Relaxed structures: Sc3Zr3MnSb2

In Sc3Zr3MnSb2, a fraction x of the Sb atoms was replaced by Bi. Every composition used one cell of 9 atoms with 2 of these sites, and the atoms and the lattice relaxed.

Sc3Zr3MnBiSb (P-6), spin-polarized, relaxed in PBEsol (VASP) (doubtful: it relaxed to a cell whose proportions differ from the given one's by over 8%):
{"group": "P-6", "cell": {"a": 7.754, "c": 3.723}, "sites": [["Bi", "1d", "1/3", "2/3", 0.5], ["Mn", "1a", 0, 0, 0], ["Sb", "1f", "2/3", "1/3", 0.5], ["Sc", "3j", 0.3949, 0.0072, 0], ["Zr", "3k", 0.2358, 0.2339, 0.5]]}

Sc3Zr3MnBi2 (P-62m), spin-polarized, relaxed in PBEsol (VASP):
{"group": "P-62m", "cell": {"a": 7.806, "c": 3.751}, "sites": [["Bi", "2d", "1/3", "2/3", 0.5], ["Mn", "1a", 0, 0, 0], ["Sc", "3f", 0, 0.3873, 0], ["Zr", "3g", 0, 0.7677, 0.5]]}
